Relaxed structures: Ni3V2O8

In Ni3V2O8, one V atom in 4 was replaced by Zr or Hf. All runs used one cell of 26 atoms, in which the atoms and the lattice relaxed.

Zr substituting for V in Ni3V2O8 (Cmce), 1 in 4, spin-polarized, relaxed in r2SCAN:
26
Lattice="-5.8872 0 0 -2.9436 5.7505 0.0098 0 -0.0142 -8.2961" pbc="T T T"
O -4.345 1.328 -8.272
O -1.542 1.328 -8.272
Ni -2.944 5.691 -8.23
V -5.887 4.27 -7.312
O -5.887 2.817 -6.373
Ni -4.389 1.493 -6.255
Ni -1.498 1.493 -6.255
O -5.887 5.683 -6.236
O -2.944 5.712 -6.213
O -2.944 2.899 -6.101
V -2.944 4.305 -5.116
O -4.316 1.338 -4.322
O -1.571 1.338 -4.322
Ni -2.944 -0.005 -4.195
O -7.443 4.425 -4.091
O -4.331 4.425 -4.091
Zr -5.887 1.436 -3.187
O -2.944 0.071 -2.105
O -5.887 3.092 -2.135
Ni -7.366 4.274 -2.024
Ni -4.408 4.274 -2.024
O -2.944 2.879 -1.876
O -2.944 5.581 -1.906
V -2.944 1.429 -0.949
O -7.277 4.369 0
O -4.497 4.369 0

Zr substituting for V in Ni3V2O8 (Cmce), 1 in 4, spin-polarized, relaxed in PBEsol:
26
Lattice="-5.8355 0 0 -2.9178 5.7104 0.0079 0 -0.0114 -8.2382" pbc="T T T"
O -4.326 1.315 -8.192
O -1.509 1.315 -8.192
Ni -2.918 5.663 -8.175
V -5.836 4.238 -7.273
O -5.836 2.779 -6.324
Ni -4.352 1.485 -6.216
Ni -1.483 1.485 -6.216
O -5.836 5.643 -6.186
O -2.918 5.672 -6.171
O -2.918 2.848 -6.077
V -2.918 4.265 -5.074
O -4.266 1.335 -4.309
O -1.569 1.335 -4.309
Ni -5.836 5.7 -4.153
O -7.362 4.399 -4.041
O -4.309 4.399 -4.041
Zr -5.836 1.431 -3.173
O -2.918 0.074 -2.101
O -5.836 3.072 -2.103
Ni -7.303 4.248 -2.015
Ni -4.368 4.248 -2.015
O -2.918 2.881 -1.868
O -2.918 5.55 -1.892
V -2.918 1.426 -0.933
O -7.233 4.349 -0.023
O -4.438 4.349 -0.023

Hf substituting for V in Ni3V2O8 (Cmce), 1 in 4, spin-polarized, relaxed in r2SCAN:
26
Lattice="-5.8817 0 0 -2.9409 5.745 0.0068 0 -0.0098 -8.2908" pbc="T T T"
O -4.341 1.334 -8.262
O -1.541 1.334 -8.262
Ni -2.941 5.693 -8.231
V -5.882 4.272 -7.31
O -5.882 2.82 -6.37
Ni -4.388 1.495 -6.248
Ni -1.494 1.495 -6.248
O -5.882 5.684 -6.232
O -2.941 5.712 -6.215
O -2.941 2.895 -6.099
V -2.941 4.305 -5.117
O -4.323 1.341 -4.314
O -1.559 1.341 -4.314
Ni -2.941 0.001 -4.187
O -7.435 4.424 -4.093
O -4.328 4.424 -4.093
Hf -5.882 1.424 -3.178
O -2.941 0.07 -2.103
O -5.882 3.073 -2.147
Ni -7.358 4.267 -2.029
Ni -4.406 4.267 -2.029
O -2.941 2.877 -1.876
O -2.941 5.59 -1.917
V -2.941 1.429 -0.948
O -7.271 4.366 -0.004
O -4.492 4.366 -0.004

Hf substituting for V in Ni3V2O8 (Cmce), 1 in 4, spin-polarized, relaxed in PBEsol:
26
Lattice="-5.8308 0 0 -2.9154 5.7066 0.0049 0 -0.0071 -8.2336" pbc="T T T"
O -4.323 1.32 -8.184
O -1.508 1.32 -8.184
Ni -2.915 5.665 -8.176
V -5.831 4.241 -7.272
O -5.831 2.783 -6.321
Ni -4.351 1.488 -6.21
Ni -1.48 1.488 -6.21
O -5.831 5.645 -6.183
O -2.915 5.674 -6.173
O -2.915 2.847 -6.075
V -2.915 4.266 -5.075
O -4.27 1.339 -4.301
O -1.561 1.339 -4.301
Ni -5.831 5.701 -4.151
O -7.355 4.4 -4.043
O -4.306 4.4 -4.043
Hf -5.831 1.419 -3.167
O -2.915 0.073 -2.099
O -5.831 3.055 -2.114
Ni -7.296 4.242 -2.02
Ni -4.366 4.242 -2.02
O -2.915 2.881 -1.869
O -2.915 5.557 -1.902
V -2.915 1.426 -0.933
O -7.228 4.347 -0.027
O -4.434 4.347 -0.027
